Relaxed structures: TiVC

Films of TiVC with (110) faces were cut to different thicknesses. Each has the bulk's composition, and bare surfaces. Indices refer to the conventional cell of the ordered crystal (I-42d). On the tetragonal axes of the simpler crystal in which Ti and V aren't told apart, (110) is of the type {100}. The in-plane lattice was held at the bulk's, and all atoms relaxed.

TiVC (I-42d), relaxed in PBEsol (GPAW):
{"group": "I-42d", "cell": {"a": 6.869, "c": 6.02}, "sites": [["C", "8d", 0.2387, 0.25, 0.625], ["Ti", "8d", 0.0414, 0.75, 0.125], ["V", "8d", 0.0533, 0.75, 0.625]]}

The (110) surface of TiVC (I-42d), 4.8 Å film, relaxed in r2SCAN (VASP):
12
Lattice="5.7461 0.0029 0 -2.5572 5.1457 0 0 0 17.4481" pbc="T T F"
Ti 1.325 0.091 6.69
V 3.111 2.579 7.168
C 2.78 4.541 7.363
C 1.235 1.889 7.467
Ti 0.921 3.876 8.086
V 5.144 1.185 8.309
V 3.865 3.758 9.139
Ti 2.2 1.303 9.362
C -0.044 4.462 9.982
C 4.058 1.968 10.085
V 4.39 0.006 10.28
Ti 0.046 2.664 10.758

The (110) surface of TiVC (I-42d), 4.8 Å film, relaxed in PBEsol (GPAW):
12
Lattice="5.7139 0.0013 0 -2.5443 5.1162 0 0 0 17.4481" pbc="T T F"
Ti 1.337 0.07 6.723
V 3.074 2.561 7.151
C 2.762 4.504 7.386
C 1.219 1.889 7.461
Ti 0.912 3.856 8.108
V -0.588 1.193 8.292
V -1.86 3.751 9.156
Ti 2.184 1.298 9.34
C -0.053 4.448 9.987
C 4.034 1.946 10.062
V 4.346 0.003 10.297
Ti 0.065 2.628 10.725

The (110) surface of TiVC (I-42d), 7.3 Å film, spin-polarized, relaxed in r2SCAN (VASP):
18
Lattice="5.7461 0.0029 0 -2.5572 5.1457 0 0 0 19.8722" pbc="T T F"
Ti 1.316 0.046 6.677
V 3.065 2.566 6.954
C 1.144 1.934 7.31
C 2.809 4.521 7.453
Ti 0.947 3.86 8.154
V -0.553 1.249 8.262
Ti 2.224 1.273 9.147
V -1.852 3.842 9.217
C 4.074 1.933 9.901
C -0.084 4.508 9.971
V 4.264 0.054 10.655
Ti 0.149 2.558 10.725
V 1.365 0.061 11.61
Ti 3.034 2.568 11.718
C 2.796 4.529 12.42
C 1.222 1.886 12.563
V 0.932 3.888 12.918
Ti -0.545 1.199 13.195

The (110) surface of TiVC (I-42d), 7.3 Å film, spin-polarized, relaxed in PBEsol (GPAW):
18
Lattice="5.7139 0.0013 0 -2.5443 5.1162 0 0 0 19.8722" pbc="T T F"
Ti 1.335 0.025 6.738
V 3.021 2.585 7.039
C 1.158 1.938 7.34
C 2.772 4.489 7.47
V -0.568 1.253 8.228
Ti 0.925 3.844 8.2
Ti 2.199 1.259 9.163
V -1.857 3.827 9.229
C 4.049 1.913 9.876
C -0.091 4.478 9.996
V 4.254 0.043 10.644
Ti 0.148 2.529 10.709
V 1.374 0.05 11.644
Ti 3.03 2.541 11.672
C 2.784 4.481 12.403
C 1.219 1.9 12.532
V 0.969 3.856 12.833
Ti -0.572 1.207 13.134

The (110) surface of TiVC (I-42d), 9.7 Å film, relaxed in r2SCAN (VASP):
24
Lattice="5.7461 0.0029 0 -2.5572 5.1457 0 0 0 22.2964" pbc="T T F"
Ti 1.338 0.02 6.687
V 3.093 2.615 7.049
C 1.199 1.943 7.279
C 2.785 4.526 7.424
V -0.517 1.236 8.237
Ti 0.971 3.841 8.205
Ti 2.227 1.253 9.093
V -1.852 3.818 9.148
C 4.098 1.901 9.846
C -0.113 4.509 9.996
V 4.21 0.065 10.692
Ti 0.099 2.591 10.762
Ti 2.972 2.592 11.535
V 1.337 0.064 11.604
C 2.761 4.51 12.301
C 1.225 1.9 12.45
V 1.021 3.819 13.149
Ti 5.1 1.254 13.203
V 2.356 1.238 14.06
Ti -1.902 3.84 14.091
C -0.088 4.524 14.873
C 4.072 1.944 15.017
V 0.22 2.613 15.247
Ti 4.211 0.022 15.609

The (110) surface of TiVC (I-42d), 9.7 Å film, relaxed in PBEsol (GPAW):
24
Lattice="5.7139 0.0013 0 -2.5443 5.1162 0 0 0 22.2964" pbc="T T F"
Ti 1.355 0.009 6.738
V 3.066 2.581 7.084
C 1.189 1.933 7.319
C 2.77 4.489 7.443
V -0.521 1.225 8.248
Ti 0.96 3.822 8.225
Ti 2.199 1.252 9.13
V -1.853 3.82 9.18
C 4.066 1.901 9.853
C -0.108 4.483 9.998
V 4.204 0.057 10.676
Ti 0.106 2.573 10.756
Ti 2.963 2.574 11.541
V 1.347 0.056 11.621
C 2.749 4.483 12.298
C 1.209 1.9 12.443
V 1.004 3.821 13.116
Ti 5.056 1.253 13.167
V 2.336 1.226 14.049
Ti -1.897 3.822 14.071
C -0.087 4.489 14.853
C 4.046 1.934 14.977
V 0.209 2.581 15.212
Ti 4.212 0.01 15.558
